Crystal record: InAl2GaBP5 (Cm)

InAl2GaBP5 was derived from InGa3BP5 (R3m; itself made from GaP by substitution) by replacing 66.7% of the Ga by Al in an ordered pattern.

Method
VASP relaxed the cell in PBEsol, with PBE PAW potentials (B, Al, P, Ga_d, In_d), a 520 eV cutoff, Gaussian smearing of 0.02 eV. That geometry also served for the hybrid HSE06 (VASP).

Computing times, on virtual CPUs of a shared Intel Xeon server
Method | k-points | One run
PBEsol (VASP) | 5×3×5 | 2.9 min on 4 CPUs
r2SCAN (VASP) | 5×3×5 | 7.1 min on 4 CPUs
mBEEF (VASP) | 5×3×5 | 9.9 min on 4 CPUs
PBE0 (VASP) | 3×2×3 | 7.3 min on 16 CPUs
HSE06 (VASP) | 3×2×3 | 8.6 min on 16 CPUs
One run is the wall time to compute the 20-atom cell from scratch, at fixed geometry with those k-points, plus any analysis of its bands, orbitals and charges, which differs between methods.

The formation energy's elemental references include orthorhombic P.

Structure
data_InAl2GaBP5
_symmetry_space_group_name_H-M 'Cm'
_symmetry_Int_Tables_number 8
_cell_length_a 31.504
_cell_length_b 3.797
_cell_length_c 6.554
_cell_angle_alpha 90
_cell_angle_beta 94.07
_cell_angle_gamma 90
loop_
_atom_site_label
_atom_site_fract_x
_atom_site_fract_y
_atom_site_fract_z
B1 0.101 0 0.7006
B2 0.601 0 0.2007
P1 0.0821 0 0.0269
P2 0.582 0 0.5274
P3 0.1635 0 0.7211
P4 0.6635 0 0.2218
P5 0.7646 0 0.9219
P6 0.2649 0 0.4217
P7 0.3798 0 0.1261
P8 0.8797 0 0.6268
P9 0.9809 0 0.3277
P10 0.4806 0 0.8262
Al1 0.0069 0 0.002
Ga1 0.5072 0 0.5024
Al2 0.6903 0 0.8968
Al3 0.1905 0 0.3967
Al4 0.906 0 0.3018
Ga2 0.406 0 0.8014
In1 0.2997 0 0.0995
In2 0.7997 0 0.6003

Properties
Band gap (eV): PBEsol gives 0.27, HSE06 gives 1.04
Formation energy (eV/atom): PBEsol gives −0.225
Volume per atom (Å³): PBEsol gives 19.55

The PBEsol gap is so narrow that the bands may be crossed or inverted. PBE0 typically makes a semiconductor's gap 0.5 eV too wide. The hybrid PBE0 in the program VASP disagrees on the band gap, giving 1.73 eV.

Stability
At 0 K, the machine-learned potential PET-OMat-S finds no imaginary vibration at the zone centre.